Tetragonal Ca2SeH2 from first principles

Ca2SeH2 was modelled from Sr2SeH2 (I4/mmm) by replacing Sr by Ca.

Method
We optimised the atoms and lattice with plane-wave HSE06 in VASP, keeping the symmetry. For comparison we relaxed it with r2SCAN (VASP).

Computing times, on virtual CPUs of a shared Intel Xeon server
Method | k-points | One run
HSE06 (VASP) | 4×4×4 | not given
r2SCAN (VASP) | 7×7×7 | not given
r2SCAN-L (VASP) | 7×7×7 | not given
SCAN (GPAW) | 7×7×7 | 3.6 min on 2 CPUs
SCAN0 (VASP) | 4×4×4 | not given
RPA@r2SCAN (VASP) | n/a | not given
HSE06+BSE (VASP) | 7×7×7 | not given
One run is the wall time to compute the 5-atom cell from scratch, at fixed geometry with those k-points, plus any analysis of its bands, orbitals and charges, which differs between methods. Semilocal runs correct the energies, forces and stresses of HSE06 (VASP) for a coarse k-mesh, and a single run's time leaves them out. The time of a method with +BSE in its name includes its semilocal bands and screening, but not the run whose gap it borrows. The RPA's time for a cell covers about twenty starts of its program, on the primitive cell and several k-meshes, which count as one run.

A mobility here is the drift mobility that phonons alone allow, with no impurities, defects or alloy disorder; a Hall mobility can be 0.6 to 2 times that. It is from the Boltzmann equation at its own method's geometry, with bands fitted to a separate HSE06 run and spin–orbit coupling added. The phonons and couplings are PBEsol's, as the program for them takes no meta-GGA. The phonons are adjusted to match the speeds of sound and zone-centre vibrations of that method, and PBEsol's permittivity is lowered by a rule tuned to measured ones. In tests with r2SCAN the mobility was 0.7 to 1.2 times the highest measured one for the purest crystals (Si, Ge, GaAs and InP). Across 33 crystals this ratio was typically 1.3, as it was with PBEsol, and between 0.8 and 5 in four cases out of five. A change of under about 10% can be numerical. The HSE06 k-mesh is coarse, which can put its gap about 0.05 eV off.

Structure
{"space_group": "I4/mmm (No. 139)", "abc_angstrom": [3.749, 3.749, 12.015], "angles": [90, 90, 90], "sites": [["H", "4d", 0, 0.5, 0.25], ["Se", "2a", 0, 0, 0], ["Ca", "4e", 0, 0, 0.3584]]}

Properties
Property | HSE06 | r2SCAN
Band gap (eV) | 2.92 | 2.45
Formation energy (eV/atom) | −1.201 | −1.281
Volume per atom (Å³) | 16.89 | 16.87
Electron mobility at 300 K (mean over directions), in cm²/(V s) | n/a | 62.7

In HSE06 the gap is indirect; the valence edge is mainly Se p; the conduction edge is mainly Ca d. SCAN0 typically makes a semiconductor's gap 0.7 eV too wide. The hybrid SCAN0 in the program VASP disagrees on the band gap, giving 3.94 eV. LDA in the program VASP disagrees on the volume per atom, giving 15.66 Å³. Excitons were added by the Bethe-Salpeter equation (HSE06+BSE, in VASP), on r2SCAN bands moved rigidly to the gap of HSE06. The equation's k-mesh and limited bands can put its refractive index 5% off, or 10% near the absorption edge. HSE06's gap is often 1 to 3 eV too narrow in a wide-gap crystal, and about 1 eV in a thin film, which puts the excitons too low by as much, and an index up to 15% too high. In HSE06+BSE, the mean refractive index at 589 nm is 2.59.

Stability
At 0 K, PBEsol in the program Quantum ESPRESSO finds no imaginary vibration at the zone centre. The RPA's numerical error is about 5 meV per atom in a crystal with a clear gap and 15 in one without, or at times three times that, so it doesn't resolve smaller differences. In RPA@r2SCAN (VASP), at the HSE06 geometry, this crystal's formation energy from the elements is −1.257 eV/atom.